Relaxed structures: Si2GeSn

A uniaxial stress strained Si2GeSn along [100]. Positive strain is tensile. Indices refer to the conventional cell of the ordered crystal (Cm). The atoms and the rest of the lattice relaxed, so that the only stress is the imposed one.

Si2GeSn (Cm), relaxed in LDA (GPAW):
{"group": "Cm", "cell": {"a": 21.14, "b": 3.998, "c": 7.05, "beta": 109.32}, "sites": [["Ge", "2a", 0.1656, 0.5, 0.335], ["Ge", "2a", 0.2039, 0.5, 0.0336], ["Ge", "2a", 0.3775, 0.5, 0.8652], ["Si", "2a", 0.0006, 0, 0.011], ["Si", "2a", 0.0418, 0.5, 0.1945], ["Si", "2a", 0.1746, 0, 0.8313], ["Si", "2a", 0.2105, 0, 0.5442], ["Si", "2a", 0.3314, 0, 0.6679], ["Si", "2a", 0.3691, 0, 0.3926], ["Sn", "2a", 0.0494, 0, 0.7306], ["Sn", "2a", 0.3318, 0.5, 0.1669], ["Sn", "2a", 0.4938, 0, 0.4771]]}

Si2GeSn (Cm), -1.2% uniaxial strain along [100], relaxed in LDA (GPAW):
{"group": "Cm", "cell": {"a": 20.886, "b": 4.005, "c": 7.068, "beta": 109.02}, "sites": [["Ge", "2a", 0.1659, 0.5, 0.3353], ["Ge", "2a", 0.2035, 0.5, 0.0329], ["Ge", "2a", 0.3772, 0.5, 0.8647], ["Si", "2a", 0.0007, 0, 0.0115], ["Si", "2a", 0.0417, 0.5, 0.1938], ["Si", "2a", 0.175, 0, 0.8321], ["Si", "2a", 0.2101, 0, 0.5438], ["Si", "2a", 0.3315, 0, 0.6682], ["Si", "2a", 0.3688, 0, 0.3921], ["Sn", "2a", 0.0489, 0, 0.7298], ["Sn", "2a", 0.3322, 0.5, 0.1679], ["Sn", "2a", 0.4944, 0, 0.4779]]}

Si2GeSn (Cm), -2.4% uniaxial strain along [100], relaxed in LDA (GPAW):
{"group": "Cm", "cell": {"a": 20.632, "b": 4.012, "c": 7.088, "beta": 108.76}, "sites": [["Ge", "2a", 0.1231, 0, 0.136], ["Ge", "2a", 0.2968, 0, 0.9677], ["Ge", "2a", 0.3338, 0, 0.6643], ["Si", "2a", 0.1315, 0.5, 0.6085], ["Si", "2a", 0.1683, 0.5, 0.3316], ["Si", "2a", 0.2903, 0.5, 0.4567], ["Si", "2a", 0.3245, 0.5, 0.1671], ["Si", "2a", 0.4585, 0, 0.8069], ["Si", "2a", 0.4993, 0.5, 0.988], ["Sn", "2a", 0.005, 0.5, 0.5212], ["Sn", "2a", 0.1674, 0, 0.8311], ["Sn", "2a", 0.4515, 0.5, 0.2708]]}

Si2GeSn (Cm), -3.6% uniaxial strain along [100], relaxed in LDA (GPAW):
{"group": "Cm", "cell": {"a": 20.379, "b": 4.019, "c": 7.108, "beta": 108.5}, "sites": [["Ge", "2a", 0.1665, 0.5, 0.3362], ["Ge", "2a", 0.2027, 0.5, 0.0316], ["Ge", "2a", 0.3765, 0.5, 0.8633], ["Si", "2a", 0.0009, 0, 0.0126], ["Si", "2a", 0.0413, 0.5, 0.1923], ["Si", "2a", 0.1759, 0, 0.8336], ["Si", "2a", 0.2094, 0, 0.5429], ["Si", "2a", 0.3319, 0, 0.6687], ["Si", "2a", 0.3681, 0, 0.391], ["Sn", "2a", 0.048, 0, 0.7286], ["Sn", "2a", 0.3331, 0.5, 0.1698], ["Sn", "2a", 0.4957, 0, 0.4795]]}

Si2GeSn (Cm), -3.6% uniaxial strain along [100], other dimensions held, relaxed in LDA (GPAW):
{"group": "Cm", "cell": {"a": 20.379, "b": 3.998, "c": 7.023, "beta": 108.68}, "sites": [["Ge", "2a", 0.1232, 0, 0.1366], ["Ge", "2a", 0.2972, 0, 0.9682], ["Ge", "2a", 0.3337, 0, 0.6638], ["Si", "2a", 0.1319, 0.5, 0.6086], ["Si", "2a", 0.1683, 0.5, 0.3305], ["Si", "2a", 0.2905, 0.5, 0.4575], ["Si", "2a", 0.3241, 0.5, 0.1665], ["Si", "2a", 0.4585, 0, 0.8079], ["Si", "2a", 0.4992, 0.5, 0.9873], ["Sn", "2a", 0.0048, 0.5, 0.5211], ["Sn", "2a", 0.1671, 0, 0.8306], ["Sn", "2a", 0.4516, 0.5, 0.2713]]}
